Crystal record: Ta2V2CrRh (P-1)

This crystal was modelled from V4CrRh (Cmmm) by replacing 50% of the V by Ta in an ordered pattern, then rearranging the Ta and V atoms into a pattern of space group P-1.

r2SCAN: meta-GGA DFT (our DFT code), gave the structure
HSE06: hybrid DFT (our DFT code), at the r2SCAN geometry
PBEsol: plane-wave DFT (our DFT code), relaxed for itself
PET-OMat-S: machine-learned potential, relaxed for itself

Computing times, on virtual CPUs of a shared AMD EPYC server
Method | k-points | One run
r2SCAN (our DFT code) | 7×5×5 | 2.3 min on 1 CPU
r2SCAN (GPAW) | 7×5×5 | not given
PBEsol (our DFT code) | 7×5×5 | 96 s on 1 CPU
r2SCAN+rVV10 (our DFT code) | 7×5×5 | 58 s on 2 CPUs
mBEEF (VASP) | 7×5×5 | not given
HSE06 (our DFT code) | 7×5×5 | 93 s on 8 CPUs
PET-OMat-S | n/a | under 1 s on 1 CPU
One run is the wall time to compute the 12-atom cell from scratch, at fixed geometry with those k-points, plus any analysis of its bands, orbitals and charges, which differs between methods.

The properties listed below are for a state with no moment on Cr. HSE06 tends to make a metal's bands too wide and its moments too large, so a GGA is often nearer to measurement. The density of states is a broadened average over interpolated bands, and can be 20% or more from the value at the Fermi level itself.

Formation energy (eV/atom): r2SCAN gives −0.125, PBEsol gives −0.137, PET-OMat-S gives −0.143
Volume per atom (Å³): r2SCAN gives 14.68, PBEsol gives 14.41, PET-OMat-S gives 14.93
Bulk modulus (GPa): PET-OMat-S gives 208
Density of states within 0.4 eV of E_F (states/eV per atom): r2SCAN gives 0.72, HSE06 gives 0.46, PBEsol gives 0.80

It has no band gap in r2SCAN. It has none in HSE06 either.

At 0 K, PET-OMat-S finds no imaginary vibration in a supercell of 24 atoms. In r2SCAN another ordering, of space group Pm, lies 27 meV/atom lower.

The crystal is triclinic, P-1 (No. 2), with a = 5.145 Å, b = 6.121 Å, c = 6.152 Å, α = 90.1°, β = 107.4°, γ = 106.9°. Its sites are Ta 2i (0.324, 0.326, 0.330), 2i (0.319, 0.324, 0.830); V 2i (0.666, 0.162, 0.166), 2i (0.667, 0.161, 0.667); Cr 1g (0, 1/2, 1/2), 1a (0, 0, 0); Rh 1c (0, 1/2, 0), 1b (0, 0, 1/2).